Relaxed structures: CuIn2

One point defect at a time was put into CuIn2: In-on-Cu antisite; In vacancy (11-fold site). The perfect cell has 24 atoms. Its lattice was held, and the atoms relaxed.

CuIn2 (I41/acd), relaxed in r2SCAN:
{"group": "I4_1/acd", "origin": 2, "cell": {"a": 6.344, "c": 24.068}, "sites": [["Cu", "16d", 0, 0.25, 0.3176], ["In", "16e", 0.2494, 0, 0.25], ["In", "16f", 0.1691, 0.0809, 0.625]]}

CuIn2 (I41/acd), relaxed in PBEsol:
{"group": "I4_1/acd", "origin": 2, "cell": {"a": 6.312, "c": 23.822}, "sites": [["Cu", "16d", 0, 0.25, 0.3179], ["In", "16e", 0.2457, 0, 0.75], ["In", "16f", 0.1667, 0.0833, 0.125]]}

CuIn2 (I41/acd), relaxed in r2SCAN+D3(BJ):
{"group": "I4_1/acd", "origin": 2, "cell": {"a": 6.302, "c": 23.886}, "sites": [["Cu", "16d", 0, 0.25, 0.3176], ["In", "16e", 0.2492, 0, 0.75], ["In", "16f", 0.1684, 0.0816, 0.125]]}

A neutral In-on-Cu antisite in CuIn2 (I41/acd), 24-atom cell, relaxed in r2SCAN:
24
Lattice="0 -6.3444 0 -6.3444 0 0 3.1722 -3.1722 -12.0339" pbc="T T T"
In 0.901 -8.416 -11.925
In -2.074 -7.25 -11.926
In 2.074 -5.439 -11.926
In -0.901 -4.273 -11.925
Cu -3.172 -3.172 -10.665
Cu 0 -6.344 -10.505
In -1.598 -7.966 -8.995
In 1.607 -7.927 -9.005
In -1.607 -4.762 -9.005
In 1.598 -4.723 -8.995
Cu -3.172 -6.344 -7.401
Cu 0 -3.172 -7.4
In -2.121 -4.225 -6.069
In -4.223 -2.12 -6.069
In -1.045 -7.392 -6.044
In 1.045 -5.297 -6.044
Cu -3.172 -6.344 -4.686
Cu 0 -3.172 -4.687
In -4.697 -4.662 -3.115
In -1.672 -4.707 -3.1
In -1.647 -1.682 -3.115
In -4.673 -1.637 -3.1
In 0 -6.344 -1.383
Cu -3.172 -3.172 -1.392

A neutral In-on-Cu antisite in CuIn2 (I41/acd), 24-atom cell, relaxed in PBEsol:
24
Lattice="0 -6.3125 0 -6.3125 0 0 3.1562 -3.1562 -11.9112" pbc="T T T"
In 0.896 -8.38 -11.804
In -2.07 -7.213 -11.805
In 2.07 -5.412 -11.805
In -0.896 -4.245 -11.804
Cu -3.156 -3.156 -10.557
Cu 0 -6.312 -10.402
In -1.589 -7.95 -8.901
In 1.6 -7.863 -8.91
In -1.6 -4.762 -8.91
In 1.589 -4.675 -8.901
Cu -3.156 -6.312 -7.316
Cu 0 -3.156 -7.316
In -1.027 -7.342 -5.981
In 1.027 -5.283 -5.981
In -2.124 -4.19 -6.007
In -4.188 -2.123 -6.007
Cu -3.156 -6.312 -4.645
Cu 0 -3.156 -4.645
In -1.645 -4.684 -3.072
In -4.654 -4.638 -3.085
In -1.658 -1.675 -3.085
In -4.668 -1.629 -3.072
In 0 -6.312 -1.373
Cu -3.156 -3.156 -1.37

A neutral In vacancy (11-fold site) in CuIn2 (I41/acd), 24-atom cell, relaxed in r2SCAN:
23
Lattice="0 -6.3444 0 -6.3444 0 0 3.1722 -3.1722 -12.0339" pbc="T T T"
In 2.078 -5.226 -11.94
Cu 0.005 -6.334 -10.653
Cu -3.163 -3.157 -10.618
In -1.574 -7.914 -9.079
In 1.592 -7.898 -9.005
In -1.534 -4.751 -9.003
In 1.617 -4.742 -8.798
Cu -3.145 -6.387 -7.379
Cu -0.033 -3.151 -7.375
In -1.181 -7.525 -6.017
In -2.145 -4.306 -6.023
In -4.306 -2.145 -6.011
Cu -3.151 -6.378 -4.658
Cu -0.043 -3.145 -4.655
In -4.742 -4.727 -3.236
In -1.553 -4.753 -3.029
In -1.569 -1.574 -2.955
In -4.751 -1.534 -3.031
Cu 0.011 -6.34 -1.381
Cu -3.157 -3.163 -1.416
In -5.226 -4.267 -0.093
In -2.07 -5.242 0
In -4.254 -1.082 0

A neutral In vacancy (11-fold site) in CuIn2 (I41/acd), 24-atom cell, relaxed in PBEsol:
23
Lattice="0 -6.3125 0 -6.3125 0 0 3.1562 -3.1562 -11.9112" pbc="T T T"
In 2.077 -5.237 -11.815
Cu -0.012 -6.314 -10.55
Cu -3.163 -3.153 -10.52
In -1.578 -7.905 -8.979
In 1.579 -7.844 -8.918
In -1.54 -4.751 -8.911
In 1.6 -4.709 -8.689
Cu -3.123 -6.356 -7.285
Cu -0.04 -3.126 -7.284
In -1.032 -7.344 -5.956
In -2.137 -4.242 -5.957
In -4.242 -2.137 -5.954
Cu -3.126 -6.353 -4.627
Cu -0.044 -3.123 -4.626
In -4.709 -4.713 -3.222
In -1.532 -4.734 -2.994
In -4.751 -1.54 -3
In -1.593 -1.578 -2.932
Cu -0.002 -6.325 -1.361
Cu -3.153 -3.163 -1.391
In -5.237 -4.236 -0.096
In -2.096 -5.252 0
In -4.227 -1.071 0

A neutral In vacancy (11-fold site) in CuIn2 (I41/acd), 24-atom cell, relaxed in r2SCAN+D3(BJ):
23
Lattice="0 -6.3019 0 -6.3019 0 0 3.151 -3.151 -11.9431" pbc="T T T"
In 2.067 -5.2 -11.854
Cu 0.004 -6.291 -10.567
Cu -3.146 -3.14 -10.538
In -1.567 -7.867 -9.005
In 1.578 -7.848 -8.935
In -1.531 -4.724 -8.933
In 1.6 -4.714 -8.733
Cu -3.128 -6.344 -7.317
Cu -0.033 -3.133 -7.314
In -1.123 -7.424 -5.972
In -2.132 -4.263 -5.977
In -4.263 -2.132 -5.966
Cu -3.133 -6.335 -4.629
Cu -0.042 -3.128 -4.626
In -4.714 -4.702 -3.21
In -1.546 -4.724 -3.008
In -4.724 -1.531 -3.01
In -1.565 -1.567 -2.938
Cu 0.011 -6.298 -1.377
Cu -3.14 -3.146 -1.405
In -5.2 -4.235 -0.089
In -2.063 -5.213 0
In -4.223 -1.072 0
